Au9InSb2 (P-3m1)

This crystal was built from Ni3In (Pm-3m) by replacing 66.7% of the In by Sb in an ordered pattern, then replacing Ni by Au.

r2SCAN: meta-GGA DFT (our DFT code), gave the structure
PBEsol: plane-wave DFT (our DFT code), relaxed for itself
MACE-MPA-0: machine-learned potential, relaxed for itself
rVV10: plane-wave DFT (VASP), relaxed for itself

Computing times, on virtual CPUs of a shared AMD EPYC server
Method | k-points | One run
r2SCAN (our DFT code) | 7×7×5 | 1.7 min on 1 CPU
PBEsol (our DFT code) | 7×7×5 | 62 s on 1 CPU
rVV10 (VASP) | 7×7×5 | not given
r2SCAN+rVV10 (our DFT code) | 7×7×5 | 74 s on 1 CPU
HSE06 (our DFT code) | 7×7×5 | 2.5 min on 16 CPUs
MACE-MPA-0 | n/a | under 1 s on 1 CPU
One run is the wall time to compute the 12-atom cell from scratch, at fixed geometry with those k-points, plus any analysis of its bands, orbitals and charges, which differs between methods.

The density of states is a broadened average over interpolated bands, and can be 20% or more from the value at the Fermi level itself.

Property | r2SCAN | PBEsol | MACE-MPA-0 | rVV10
Formation energy (eV/atom) | 0.043 | 0.003 | −0.002 | 0.016
Volume per atom (Å³) | 19.19 | 18.61 | 19.71 | 20.47
Bulk modulus (GPa) | n/a | 133 | 102 | n/a
Density of states within 0.4 eV of E_F (states/eV per atom) | 0.30 | 0.32 | n/a | 0.34
Highest phonon at Γ (cm⁻¹) | 141 | 144 | 121 | n/a

It has no band gap in r2SCAN. It has none in HSE06 either. With 9×9×6 k-points in place of 7×7×5, r2SCAN gives a density of states within 0.4 eV of E_F of 0.33 states/eV per atom.

At 0 K, PBEsol finds no imaginary vibration at the zone centre. In r2SCAN it is unstable against its elements.

The crystal is trigonal (P-3m1). Its primitive cell in POSCAR format:
Au9InSb2
1.0
0 -4.3082 -4.3082
-4.3082 0 -4.3082
4.1349 4.1349 -4.1349
Au In Sb
9 1 2
Direct
0.5 0 0
0.8366 0.3268 0.3262
0.1634 0.6732 0.6738
0 0.5 0
0.3268 0.8366 0.3262
0.6732 0.1634 0.6738
0.8366 0.8366 0.3262
0.1634 0.1634 0.6738
0.5 0.5 0
0 0 0
0.3333 0.3333 0.3403
0.6667 0.6667 0.6597